Tetragonal Dy2ScFe2 from first principles

The starting structure is that of MgDy2Cu2 (P4/mbm), with Cu replaced by Fe, and Mg replaced by Sc.

Method
VASP relaxed the atoms and the lattice in PBE, with PBE PAW potentials (Sc_sv, Fe_pv, Dy_3), a 520 eV cutoff, Gaussian smearing of 0.1 eV and 4×4×6 k-points along the computed cell's own vectors. The spins are collinear and spin–orbit coupling is left out, so no moment has an orbital part. An atom's moment is the part within a sphere round it, so the atoms' moments needn't add up to the cell's. In a test, such moments on V to Ni lay typically 0.2 to 0.4 μB from measured ordered moments. In a test, a search of spin orders like the one below ended with antiparallel spins for three in four known antiferromagnets, and with parallel ones for seven in eight ferromagnets.

Computing times, on virtual CPUs of a shared Intel Xeon server
Method | k-points | Work | Runs | Total CPU time
PBE (VASP) | 4×4×6 | 1 cell of 10 atoms, relaxed | 7 | 4.4 h
A total includes any relaxation, mostly from another method's geometry, and further runs for band edges, spin states, other properties or references, whose cells and meshes can differ.

The atoms moved far, or the cell changed much in shape, as it relaxed. So its bonds may not be those of the starting structure. The 4f electrons of Dy are frozen in the core, as in Dy³⁺, so no computed moment includes theirs. By Hund's rules the free ion has 10 μB, from spin and orbit together, and a crystal's field can lower that. The PBE formation energy is against the pure elements, each relaxed by the same method, and has no fitted corrections. In a test on known compounds, such values lay typically 0.05 eV per atom from measured enthalpies, and over 0.18 in one case of ten. It doesn't show whether the crystal is stable against other compounds.

Structure
The crystal is tetragonal, P4/mbm (No. 127), with a = 7.066 Å, c = 4.218 Å. These and the sites are of the conventional cell, and the computed one has 10 atoms.

Element | Site | Position | Spin moment in PBE, without the 4f electrons of Dy (μB)
Sc | 2a | 0, 0, 0 | −0.24
Fe | 4g | 0.3911, 0.1089, 0 | 1.60
Dy | 4h | 0.1781, 0.3219, 1/2 | −0.29

Results
Property | Method and value
Net spin moment of the 10-atom cell, without the 4f electrons of Dy | PBE gives 4.32 μB
Formation energy | PBE gives 0.012 eV/atom
Volume | PBE gives 21.06 Å³ per atom

In PBE the state given has parallel spins, and no gap or one of under 0.1 eV. Its spins started with sizes of 3 μB on Fe. The crystal was first relaxed from a start with parallel spins, and two other patterns of signs were then tried at that geometry. The first state is the one given. The nearest other had antiparallel spins that cancel, and lay 14 meV per atom of Fe above it. An order that wasn't tried may lie lower. The relaxation kept the symmetry of the atoms and their starting spins. Any distortions of under 0.02 Å were then averaged out.